Relaxed structures: Th2Ge

The outermost plane of Ge on both faces of a (101) film of Th2Ge was replaced by Zn, Ga or Sn. The film has 15 atoms in its cell. They relaxed, at the in-plane lattice that an earlier step gave it.

A (101) film of Th2Ge, about 12 Å thick, relaxed in PBEsol:
15
Lattice="5.9801 -0.0001 0 -1.4927 5.7908 0 0 0 23.0603" pbc="T T F"
Th 3.708 3.254 6.681
Ge 5.192 0.546 6.933
Th 0.727 5.598 7.38
Th 0.82 2.556 8.762
Ge 3.795 1.71 9.232
Th 3.801 4.813 9.651
Th 0.72 5.587 11.103
Ge 2.234 2.873 11.53
Th 5.24 2.084 11.957
Th 3.722 4.875 13.41
Ge 0.718 4.094 13.828
Th 2.28 1.425 14.298
Th 5.249 2.094 15.68
Ge -0.758 5.156 16.128
Th 2.235 4.396 16.379

A (101) film of Th2Ge, about 12 Å thick, relaxed in r2SCAN:
15
Lattice="5.9801 -0.0001 0 -1.4927 5.7908 0 0 0 23.0603" pbc="T T F"
Th 3.837 3.122 6.545
Ge 5.346 0.392 6.684
Th 0.825 5.556 7.255
Th 0.826 2.519 8.69
Ge 3.785 1.739 9.213
Th 3.814 4.84 9.584
Th 0.719 5.581 11.094
Ge 2.248 2.892 11.53
Th 5.235 2.082 11.966
Th 3.744 4.894 13.477
Ge 0.748 4.092 13.848
Th 2.243 1.421 14.37
Th 5.184 2.178 15.805
Ge -0.945 5.267 16.376
Th 2.075 4.487 16.515

A (101) film of Th2Ge, about 12 Å thick, with Zn for the outermost Ge, relaxed in PBEsol:
15
Lattice="5.9801 -0.0001 0 -1.4927 5.7908 0 0 0 22.6985" pbc="T T F"
Th 3.564 3.196 6.521
Zn 5.218 0.568 6.686
Th 0.789 5.551 7.282
Th 0.788 2.563 8.623
Ge 3.784 1.743 9.049
Th 3.818 4.851 9.435
Th 0.741 5.61 10.939
Ge 2.263 2.91 11.349
Th 5.257 2.111 11.76
Th 3.754 4.901 13.263
Ge 0.753 4.092 13.649
Th 2.295 1.396 14.076
Th 5.187 2.142 15.416
Zn -0.743 5.187 16.012
Th 2.215 4.241 16.178

A (101) film of Th2Ge, about 12 Å thick, with Zn for the outermost Ge, relaxed in r2SCAN:
15
Lattice="5.9801 -0.0001 0 -1.4927 5.7908 0 0 0 22.6985" pbc="T T F"
Th 3.59 3.157 6.371
Zn 5.243 0.528 6.558
Th 0.81 5.52 7.182
Th 0.822 2.555 8.545
Ge 3.826 1.723 8.958
Th 3.853 4.834 9.392
Th 0.753 5.609 10.927
Ge 2.266 2.914 11.349
Th 5.253 2.122 11.772
Th 3.729 4.931 13.307
Ge 0.723 4.127 13.741
Th 2.279 1.427 14.154
Th 5.153 2.155 15.516
Zn -0.788 5.202 16.141
Th 2.17 4.257 16.328

A (101) film of Th2Ge, about 12 Å thick, with Ga for the outermost Ge, relaxed in PBEsol:
15
Lattice="5.9801 -0.0001 0 -1.4927 5.7908 0 0 0 22.6985" pbc="T T F"
Th 3.587 3.23 6.484
Ga 5.168 0.575 6.697
Th 0.732 5.578 7.269
Th 0.812 2.566 8.61
Ge 3.804 1.725 9.025
Th 3.825 4.83 9.445
Th 0.742 5.608 10.937
Ge 2.257 2.902 11.349
Th 5.255 2.11 11.762
Th 3.732 4.902 13.253
Ge 0.731 4.107 13.673
Th 2.291 1.42 14.088
Th 5.228 2.094 15.43
Ga -0.723 5.141 16.002
Th 2.242 4.273 16.214

A (101) film of Th2Ge, about 12 Å thick, with Ga for the outermost Ge, relaxed in r2SCAN:
15
Lattice="5.9801 -0.0001 0 -1.4927 5.7908 0 0 0 22.6985" pbc="T T F"
Th 3.619 3.201 6.347
Ga 5.196 0.548 6.585
Th 0.749 5.557 7.167
Th 0.839 2.559 8.534
Ge 3.834 1.706 8.944
Th 3.846 4.816 9.398
Th 0.744 5.603 10.925
Ge 2.258 2.904 11.349
Th 5.249 2.112 11.774
Th 3.713 4.919 13.301
Ge 0.705 4.131 13.755
Th 2.278 1.444 14.165
Th 5.204 2.105 15.532
Ga -0.756 5.161 16.113
Th 2.206 4.296 16.351

A (101) film of Th2Ge, about 12 Å thick, with Sn for the outermost Ge, relaxed in PBEsol:
15
Lattice="5.9801 -0.0001 0 -1.4927 5.7908 0 0 0 22.6985" pbc="T T F"
Sn 5.397 0.526 6.307
Th 3.578 3.145 6.449
Th 0.869 5.486 7.249
Th 0.785 2.52 8.626
Ge 3.763 1.762 9.078
Th 3.814 4.859 9.433
Th 0.729 5.599 10.931
Ge 2.265 2.914 11.349
Th 5.249 2.096 11.767
Th 3.763 4.899 13.266
Ge 0.776 4.077 13.62
Th 2.254 1.382 14.072
Th 5.105 2.204 15.449
Th 2.162 4.243 16.25
Sn -0.829 5.35 16.391

A (101) film of Th2Ge, about 12 Å thick, with Sn for the outermost Ge, relaxed in r2SCAN:
15
Lattice="5.9801 -0.0001 0 -1.4927 5.7908 0 0 0 22.6985" pbc="T T F"
Sn 5.472 0.453 6.102
Th 3.647 3.077 6.319
Th 0.916 5.481 7.144
Th 0.788 2.515 8.558
Ge 3.764 1.763 9.03
Th 3.822 4.862 9.375
Th 0.724 5.593 10.923
Ge 2.268 2.916 11.349
Th 5.245 2.09 11.775
Th 3.764 4.907 13.324
Ge 0.777 4.078 13.668
Th 2.248 1.384 14.141
Th 5.088 2.248 15.554
Th 2.079 4.292 16.379
Sn -0.918 5.405 16.597
